Orthorhombic W2IrPt from first principles

W2IrPt was derived from W2IrRh (Cmmm) by replacing Rh by Pt.

Method
The geometry is from r2SCAN (our DFT code, 500 eV cutoff) under symmetry constraints. Values from PBEsol (our DFT code) follow a separate relaxation.

Computing times, on virtual CPUs of a shared AMD EPYC server
Method | k-points | One run
r2SCAN (our DFT code) | 8×8×13 | 54 s on 1 CPU
PBEsol (our DFT code) | 8×8×13 | 34 s on 1 CPU
rSCAN (GPAW) | 8×8×13 | not given
HSE06 (our DFT code) | 7×7×11 | 47 s on 4 CPUs
HISS (our DFT code) | 7×7×11 | 42 s on 4 CPUs
One run is the wall time to compute the 4-atom cell from scratch, at fixed geometry with those k-points, plus any analysis of its bands, orbitals and charges, which differs between methods.

The plasma energy is the unscreened one, from the bands' slopes on the Fermi surface, which was sampled on a fine grid of its own, and not on the k-mesh. It is not the plasmon's energy, which is shifted by transitions between bands. Among metals that have been measured, Drude fits to optical data mostly come within 10% of such values for simple and noble metals. They are up to about 40% lower for transition metals and their compounds, and lower still for strongly correlated ones. The mean over directions is a root mean square. Spin-orbit coupling can matter with Ir, Pt and W: in tests on metals with 5d elements, it lowered the plasma energy by 5% typically and 17% at most. The resistivity is only the part that phonons cause in a perfect, ordered crystal, by the Boltzmann equation with harmonic phonons and no thermal expansion. In tests, half of 74 compounds measured 1.1 to 2 times r2SCAN's value, or 1.2 to 2.1 times PBEsol's, in part from their defects. A quarter measured more, carbides often several times as much, and a few about a third less than was computed. Spin-orbit coupling is left out, and can matter with Ir or Pt or W: in tests with Ta, W, Re, Ir and Pt, leaving it out put the resistivity 4 to 36% low. The mean over directions is the inverse of the mean conductivity, and is near a polycrystal's value.

Structure
The crystal is orthorhombic (Cmmm). Its primitive cell in POSCAR format:
W2IrPt
1.0
2.7338 -4.0281 0
2.7338 4.0281 0
0 0 2.7349
Pt W Ir
1 2 1
Direct
0.5 0.5 0.5
0 0.5 0
0.5 0 0
0 0 0.5

Properties
Method | Formation energy (eV/atom) | Volume per atom (Å³) | Resistivity from phonons at 300 K (mean over directions), in μΩ cm | Drude plasma energy (mean over directions), in eV
r2SCAN | −0.230 | 15.06 | 16.1 | 6.19
PBEsol | −0.252 | 14.88 | 14.2 | 6.13

It has no band gap in r2SCAN. It has none in HSE06 or HISS either.

Stability
At 0 K, r2SCAN finds no imaginary vibration in a supercell of 180 atoms.